Orthorhombic TaWIr3Co3 from first principles

The starting structure is that of WCo3 (P6_3/mmc), with 1/2 of the W replaced by Ta and 1/2 of the Co replaced by Ir in one ordered arrangement.

Our DFT code relaxed the cell in r2SCAN, with our DFT code's soft PAW datasets, plane waves to 500 eV, Gaussian smearing of 0.1 eV. A copy was also relaxed with the hybrid HSE06 (our DFT code) and PBEsol (our DFT code).

Computing times, on virtual CPUs of a shared AMD EPYC server
Method | k-points | One run
r2SCAN (our DFT code) | 8×8×8 | 2.5 min on 2 CPUs
r2SCAN (VASP) | 8×8×8 | not given
PBEsol (our DFT code) | 8×8×8 | 1.9 min on 2 CPUs
v2-sregTM (VASP) | 8×8×8 | not given
r2SCAN (our DFT code, second run) | 8×8×8 | 2.9 min on 1 CPU
HSE06 (our DFT code) | 7×7×7 | 2.1 min on 12 CPUs
PBEsol+DMFT (w2dynamics) | 8×8×8 | not given
One run is the wall time to compute the 8-atom cell from scratch, at fixed geometry with those k-points, plus any analysis of its bands, orbitals and charges, which differs between methods. DMFT's k-points and times are for primitive cells, which can have fewer atoms, and one run covers its bands and all the iterations of its loop.

r2SCAN tends to overstate a metal's moments. HSE06 tends to make a metal's bands too wide and its moments too large, so a GGA is often nearer to measurement. The density of states is a broadened average over interpolated bands, and can be 20% or more from the value at the Fermi level itself. Bulk TaWIr3Co3 was computed with parallel spins. At its relaxed geometry under PBEsol, one antiparallel start ends within 15 meV per magnetic atom, so the true order is left open. That test may not hold for r2SCAN, which finds much larger moments.

data_TaWIr3Co3
_symmetry_space_group_name_H-M 'Amm2'
_symmetry_Int_Tables_number 38
_cell_length_a 4.316
_cell_length_b 5.404
_cell_length_c 9.209
_cell_angle_alpha 90
_cell_angle_beta 90
_cell_angle_gamma 90
loop_
_atom_site_label
_atom_site_fract_x
_atom_site_fract_y
_atom_site_fract_z
Co1 0.5 0.2617 0.4153
Co2 0 0 0.8344
Ta1 0 0 0.3377
W1 0.5 0 0.673
Ir1 0 0.2484 0.0802
Ir2 0.5 0 0.1639

Property | r2SCAN | HSE06 | PBEsol
Formation energy (eV/atom) | −0.291 | −0.358 | −0.341
Spin moment per atom (μB) | 0.35 | 0.40 | 0.05
Volume per atom (Å³) | 13.42 | 13.61 | 13.11
Density of states at E_F (states/eV per atom) | 0.35 | 0.17 | 0.68

It has no band gap in r2SCAN, and the states at the Fermi level are mainly Co d and Ir d. It has none in HSE06 either. Dynamical mean-field theory (PBEsol+DMFT in w2dynamics; U = 7.3 eV and J = 0.88 eV on Co d) describes the paramagnet at 600 K. Such results depend on U and J. The paramagnet is a Fermi liquid. It has a mass enhancement of 1.5 and no large unscreened d moment.

At 0 K, the machine-learned potential PET-OMat-S finds no imaginary vibration in a supercell of 64 atoms.